Relaxed structures: LaInTe2

A uniaxial stress strained LaInTe2 along [11-20]. Positive strain is tensile. Indices refer to the conventional cell of the ordered crystal (R3m). The atoms and the rest of the lattice relaxed, so that the only stress is the imposed one.

LaInTe2 (R3m), relaxed in LDA (VASP):
{"group": "R3m", "cell": {"a": 4.488, "c": 23.892}, "sites": [["In", "3a", 0, 0, 0.8307], ["La", "3a", 0, 0, 0.9993], ["Te", "3a", 0, 0, 0.4109], ["Te", "3a", 0, 0, 0.5905]]}

LaInTe2 (R3m), relaxed in mBEEF (VASP):
{"group": "R3m", "cell": {"a": 4.668, "c": 24.759}, "sites": [["In", "3a", 0, 0, 0.1748], ["La", "3a", 0, 0, 0.0004], ["Te", "3a", 0, 0, 0.4029], ["Te", "3a", 0, 0, 0.5907]]}

LaInTe2 (R3m), relaxed in vdW-DF (SIESTA):
{"group": "R3m", "cell": {"a": 4.732, "c": 25.649}, "sites": [["In", "3a", 0, 0, 0.8286], ["La", "3a", 0, 0, 0], ["Te", "3a", 0, 0, 0.4068], ["Te", "3a", 0, 0, 0.5958]]}

LaInTe2 (R3m), -2% uniaxial strain along [11-20], relaxed in r2SCAN (our DFT code):
{"group": "Cm", "cell": {"a": 8.06, "b": 4.536, "c": 8.726, "beta": 108.18}, "sites": [["In", "2a", 0.3292, 0.5, 0.4882], ["La", "2a", 0.4994, 0.5, 0.9989], ["Te", "2a", 0.0952, 0.5, 0.7795], ["Te", "2a", 0.4075, 0, 0.2273]]}

LaInTe2 (R3m), -2% uniaxial strain along [11-20], relaxed in PBEsol (our DFT code):
{"group": "Cm", "cell": {"a": 7.884, "b": 4.441, "c": 8.547, "beta": 108.13}, "sites": [["In", "2a", 0.3294, 0.5, 0.4921], ["La", "2a", 0.4997, 0.5, 0.9985], ["Te", "2a", 0.0935, 0.5, 0.7727], ["Te", "2a", 0.4087, 0, 0.2307]]}

LaInTe2 (R3m), -2% uniaxial strain along [11-20], relaxed in LDA (VASP):
{"group": "Cm", "cell": {"a": 7.805, "b": 4.399, "c": 8.453, "beta": 108.15}, "sites": [["In", "2a", 0.3296, 0.5, 0.4926], ["La", "2a", 0.4996, 0.5, 0.9982], ["Te", "2a", 0.0927, 0.5, 0.7702], ["Te", "2a", 0.4094, 0, 0.2329]]}

LaInTe2 (R3m), -2% uniaxial strain along [11-20], relaxed in mBEEF (VASP):
{"group": "Cm", "cell": {"a": 8.137, "b": 4.566, "c": 8.723, "beta": 108.63}, "sites": [["In", "2a", 0.3327, 0.5, 0.4837], ["La", "2a", 0.4971, 0.5, 0.9986], ["Te", "2a", 0.0947, 0.5, 0.7855], ["Te", "2a", 0.4068, 0, 0.2261]]}

LaInTe2 (R3m), -2% uniaxial strain along [11-20], relaxed in vdW-DF (SIESTA):
{"group": "Cm", "cell": {"a": 8.244, "b": 4.637, "c": 9.044, "beta": 107.99}, "sites": [["In", "2a", 0.328, 0.5, 0.4862], ["La", "2a", 0.0001, 0, 0.0001], ["Te", "2a", 0.0972, 0.5, 0.7865], ["Te", "2a", 0.406, 0, 0.2211]]}

LaInTe2 (R3m), -1% uniaxial strain along [11-20], relaxed in r2SCAN (our DFT code):
{"group": "Cm", "cell": {"a": 8.038, "b": 4.582, "c": 8.695, "beta": 108.07}, "sites": [["In", "2a", 0.3291, 0.5, 0.4877], ["La", "2a", 0.4995, 0.5, 0.9988], ["Te", "2a", 0.0944, 0.5, 0.7802], ["Te", "2a", 0.4083, 0, 0.2272]]}

LaInTe2 (R3m), -1% uniaxial strain along [11-20], relaxed in PBEsol (our DFT code):
{"group": "Cm", "cell": {"a": 7.867, "b": 4.486, "c": 8.51, "beta": 108.06}, "sites": [["In", "2a", 0.3299, 0.5, 0.4918], ["La", "2a", 0.4995, 0.5, 0.9983], ["Te", "2a", 0.0924, 0.5, 0.7733], ["Te", "2a", 0.4094, 0, 0.2305]]}

LaInTe2 (R3m), -1% uniaxial strain along [11-20], relaxed in LDA (VASP):
{"group": "Cm", "cell": {"a": 7.79, "b": 4.444, "c": 8.415, "beta": 108.08}, "sites": [["In", "2a", 0.3301, 0.5, 0.4923], ["La", "2a", 0.4994, 0.5, 0.998], ["Te", "2a", 0.0916, 0.5, 0.7709], ["Te", "2a", 0.4101, 0, 0.2327]]}

LaInTe2 (R3m), -1% uniaxial strain along [11-20], relaxed in mBEEF (VASP):
{"group": "Cm", "cell": {"a": 8.109, "b": 4.612, "c": 8.696, "beta": 108.54}, "sites": [["In", "2a", 0.3329, 0.5, 0.4835], ["La", "2a", 0.4971, 0.5, 0.9985], ["Te", "2a", 0.0937, 0.5, 0.786], ["Te", "2a", 0.4076, 0, 0.2259]]}

LaInTe2 (R3m), -1% uniaxial strain along [11-20], relaxed in vdW-DF (SIESTA):
{"group": "Cm", "cell": {"a": 8.22, "b": 4.684, "c": 9.009, "beta": 107.86}, "sites": [["In", "2a", 0.3284, 0.5, 0.4861], ["La", "2a", 0, 0, 0.0001], ["Te", "2a", 0.0965, 0.5, 0.787], ["Te", "2a", 0.4064, 0, 0.2207]]}

LaInTe2 (R3m), +1% uniaxial strain along [11-20], relaxed in r2SCAN (our DFT code):
{"group": "Cm", "cell": {"a": 7.992, "b": 4.674, "c": 8.628, "beta": 107.86}, "sites": [["In", "2a", 0.171, 0, 0.5131], ["La", "2a", 0.0003, 0, 0.0014], ["Te", "2a", 0.0902, 0.5, 0.773], ["Te", "2a", 0.4072, 0, 0.2185]]}

LaInTe2 (R3m), +1% uniaxial strain along [11-20], relaxed in PBEsol (our DFT code):
{"group": "Cm", "cell": {"a": 7.83, "b": 4.577, "c": 8.434, "beta": 107.91}, "sites": [["In", "2a", 0.1689, 0, 0.5088], ["La", "2a", 0.0008, 0, 0.002], ["Te", "2a", 0.0892, 0.5, 0.7698], ["Te", "2a", 0.4098, 0, 0.2255]]}

LaInTe2 (R3m), +1% uniaxial strain along [11-20], relaxed in LDA (VASP):
{"group": "Cm", "cell": {"a": 7.757, "b": 4.533, "c": 8.333, "beta": 107.96}, "sites": [["In", "2a", 0.1687, 0, 0.5082], ["La", "2a", 0.0009, 0, 0.0025], ["Te", "2a", 0.0884, 0.5, 0.7675], ["Te", "2a", 0.4107, 0, 0.2279]]}

LaInTe2 (R3m), +1% uniaxial strain along [11-20], relaxed in mBEEF (VASP):
{"group": "Cm", "cell": {"a": 8.042, "b": 4.705, "c": 8.627, "beta": 108.02}, "sites": [["In", "2a", 0.1719, 0, 0.5165], ["La", "2a", 0.0005, 0, 0.0019], ["Te", "2a", 0.0907, 0.5, 0.7746], ["Te", "2a", 0.4056, 0, 0.2131]]}

LaInTe2 (R3m), +1% uniaxial strain along [11-20], relaxed in vdW-DF (SIESTA):
{"group": "Cm", "cell": {"a": 8.174, "b": 4.779, "c": 8.942, "beta": 107.56}, "sites": [["In", "2a", 0.1712, 0, 0.5145], ["La", "2a", 0, 0, 0], ["Te", "2a", 0.0928, 0.5, 0.7797], ["Te", "2a", 0.4046, 0, 0.2119]]}

LaInTe2 (R3m), +2% uniaxial strain along [11-20], relaxed in r2SCAN (our DFT code):
{"group": "Cm", "cell": {"a": 7.968, "b": 4.721, "c": 8.593, "beta": 107.75}, "sites": [["In", "2a", 0.1711, 0, 0.5135], ["La", "2a", 0.0002, 0, 0.0016], ["Te", "2a", 0.0895, 0.5, 0.7731], ["Te", "2a", 0.4079, 0, 0.2179]]}

LaInTe2 (R3m), +2% uniaxial strain along [11-20], relaxed in PBEsol (our DFT code):
{"group": "Cm", "cell": {"a": 7.811, "b": 4.622, "c": 8.393, "beta": 107.84}, "sites": [["In", "2a", 0.1683, 0, 0.509], ["La", "2a", 0.0009, 0, 0.0023], ["Te", "2a", 0.0885, 0.5, 0.7699], ["Te", "2a", 0.411, 0, 0.2249]]}

LaInTe2 (R3m), +2% uniaxial strain along [11-20], relaxed in LDA (VASP):
{"group": "Cm", "cell": {"a": 7.741, "b": 4.578, "c": 8.29, "beta": 107.91}, "sites": [["In", "2a", 0.168, 0, 0.5085], ["La", "2a", 0.0011, 0, 0.0028], ["Te", "2a", 0.0877, 0.5, 0.7676], ["Te", "2a", 0.4119, 0, 0.2273]]}

LaInTe2 (R3m), +2% uniaxial strain along [11-20], relaxed in mBEEF (VASP):
{"group": "Cm", "cell": {"a": 8.037, "b": 4.752, "c": 8.585, "beta": 107.73}, "sites": [["In", "2a", 0.1757, 0, 0.5203], ["La", "2a", 0.4992, 0.5, 0.0017], ["Te", "2a", 0.0901, 0.5, 0.7735], ["Te", "2a", 0.4036, 0, 0.2105]]}

LaInTe2 (R3m), +2% uniaxial strain along [11-20], relaxed in vdW-DF (SIESTA):
{"group": "Cm", "cell": {"a": 8.15, "b": 4.826, "c": 8.91, "beta": 107.41}, "sites": [["In", "2a", 0.1711, 0, 0.5151], ["La", "2a", 0.5, 0.5, 0], ["Te", "2a", 0.0925, 0.5, 0.7799], ["Te", "2a", 0.4051, 0, 0.2112]]}

LaInTe2 (R3m), +2% uniaxial strain along [11-20], other dimensions held, relaxed in r2SCAN (our DFT code):
{"group": "Cm", "cell": {"a": 8.016, "b": 4.721, "c": 8.663, "beta": 107.97}, "sites": [["In", "2a", 0.1712, 0, 0.515], ["La", "2a", 0.0004, 0, 0.0014], ["Te", "2a", 0.0897, 0.5, 0.7738], ["Te", "2a", 0.4074, 0, 0.2158]]}

LaInTe2 (R3m), +2% uniaxial strain along [11-20], other dimensions held, relaxed in PBEsol (our DFT code):
{"group": "Cm", "cell": {"a": 7.849, "b": 4.622, "c": 8.471, "beta": 107.99}, "sites": [["In", "2a", 0.1686, 0, 0.5096], ["La", "2a", 0.0009, 0, 0.0019], ["Te", "2a", 0.0888, 0.5, 0.7712], ["Te", "2a", 0.4104, 0, 0.2234]]}

LaInTe2 (R3m), +2% uniaxial strain along [11-20], other dimensions held, relaxed in LDA (VASP):
{"group": "Cm", "cell": {"a": 7.774, "b": 4.578, "c": 8.373, "beta": 108.03}, "sites": [["In", "2a", 0.1683, 0, 0.5089], ["La", "2a", 0.001, 0, 0.0023], ["Te", "2a", 0.088, 0.5, 0.7689], ["Te", "2a", 0.4114, 0, 0.2259]]}

LaInTe2 (R3m), +2% uniaxial strain along [11-20], other dimensions held, relaxed in mBEEF (VASP):
{"group": "Cm", "cell": {"a": 8.069, "b": 4.752, "c": 8.655, "beta": 108.11}, "sites": [["In", "2a", 0.1737, 0, 0.5252], ["La", "2a", 0.0006, 0, 0.0014], ["Te", "2a", 0.0898, 0.5, 0.7727], ["Te", "2a", 0.4047, 0, 0.2068]]}

LaInTe2 (R3m), +2% uniaxial strain along [11-20], other dimensions held, relaxed in vdW-DF (SIESTA):
{"group": "Cm", "cell": {"a": 8.196, "b": 4.826, "c": 8.974, "beta": 107.72}, "sites": [["In", "2a", 0.1707, 0, 0.5163], ["La", "2a", 0.0003, 0, 0.9999], ["Te", "2a", 0.0922, 0.5, 0.7805], ["Te", "2a", 0.4055, 0, 0.2095]]}
